Monoclinic YSc3Hf4Ag4 from first principles

YSc3Hf4Ag4 was built from ScHfAg (Cmcm) by replacing 25% of the Sc by Y in an ordered pattern.

Method
Structure relaxed by r2SCAN in a DFT program. Relaxed separately: the hybrid HSEsol and PBEsol.

Computing times, on virtual CPUs of a shared AMD EPYC server
Method | k-points | One run
r2SCAN | 6×6×4 | 2.2 min on 2 CPUs
PBEsol | 6×6×4 | 2.5 min on 1 CPU
r2SCAN+SOC | 6×6×4 | 5.6 min on 4 CPUs
HSEsol | 6×6×4 | 2.6 min on 8 CPUs
One run is the wall time to compute the 12-atom cell from scratch, at fixed geometry with those k-points, plus any analysis of its bands, orbitals and charges, which differs between methods.

HSEsol tends to make a metal's bands too wide and its moments too large, so a GGA is often nearer to measurement. HSEsol is HSE06's screened hybrid on PBEsol in place of PBE. The density of states is a broadened average over interpolated bands, and can be 20% or more from the value at the Fermi level itself.

Structure
{"space_group": "Cm (No. 8)", "abc_angstrom": [6.52, 9.914, 8.074], "angles": [90, 101.68, 90], "sites": [["Y", "2a", 0.9223, 0, 0.1901], ["Sc", "2a", 0.4244, 0, 0.1959], ["Sc", "4b", 0.3263, 0.2508, 0.8063], ["Ag", "2a", 0.101, 0, 0.8688], ["Ag", "2a", 0.5834, 0, 0.8686], ["Ag", "4b", 0.156, 0.2498, 0.124], ["Hf", "2a", 0.7645, 0, 0.5562], ["Hf", "2a", 0.2634, 0, 0.5536], ["Hf", "4b", 0.4881, 0.2476, 0.4532]]}

Stability
At 0 K, r2SCAN finds no imaginary vibration at the zone centre. Its r2SCAN energy of mixing from ScHfAg and YHfAg in the Cmcm structure is +8 meV/atom.

Properties
Formation energy (eV/atom): r2SCAN gives −0.123, PBEsol gives −0.151
Volume per atom (Å³): r2SCAN gives 21.29, HSEsol gives 20.97, PBEsol gives 20.56
Bulk modulus (GPa): PBEsol gives 92
Density of states within 0.4 eV of E_F (states/eV per atom): r2SCAN gives 0.81, HSEsol gives 0.61, PBEsol gives 0.87
Shear modulus (GPa): PBEsol gives 37
Debye temperature from elasticity (K): PBEsol gives 243

It has no band gap in r2SCAN, and the states at the Fermi level are mainly Hf d and Sc d. It has none in HSEsol either.